NaAs3 (R-3m)

This crystal was derived from NaN3 (R3m) by replacing N by As.

Method
PBEsol: plane-wave DFT (Quantum ESPRESSO), gave the structure
PET-MAD-S 1.6: machine-learned potential, relaxed for itself
r2SCAN: meta-GGA DFT (VASP), relaxed for itself

Computing times, on virtual CPUs of a shared Intel Xeon server
Method | k-points | One run
PBEsol (Quantum ESPRESSO) | 7×7×7 | 2.5 min on 1 CPU
r2SCAN (VASP) | 7×7×7 | not given
PET-MAD-S 1.6 | n/a | under 1 s on 1 CPU
One run is the wall time to compute the 4-atom cell from scratch, at fixed geometry with those k-points, plus any analysis of its bands, orbitals and charges, which differs between methods.

An atom moved by 0.9 Å as the cell relaxed, so its bonds may not be those that it was built with. The cell's proportions changed by 25% as it relaxed. A machine-learned potential finds that this structure, once disturbed, distorts and gains at least 292 meV per atom.

Structure
{"space_group": "R-3m (No. 166, hexagonal axes)", "abc_angstrom": [5.147, 5.147, 17.291], "angles": [90, 90, 120], "sites": [["As", "6c", 0, 0, 0.1301], ["As", "3a", 0, 0, 0], ["Na", "3b", 0, 0, 0.5]]}

Na has 6 As at 3.04 Å.

Properties
Property | PBEsol | PET-MAD-S 1.6 | r2SCAN
Band gap (eV) | 0.00 | n/a | 0.32
Formation energy (eV/atom) | 0.379 | 0.296 | 0.245
Volume per atom (Å³) | 33.05 | 34.39 | 34.96
Harmonic-mean electron mass (m_e) | n/a | n/a | 0.449
Harmonic-mean hole mass (m_e) | n/a | n/a | 0.13
Highest TO phonon at Γ (cm⁻¹) | 340 | 368 | n/a

It has no band gap in PBEsol.

Stability
At 0 K, PBEsol finds it unstable against strain. In PBEsol it is unstable against its elements.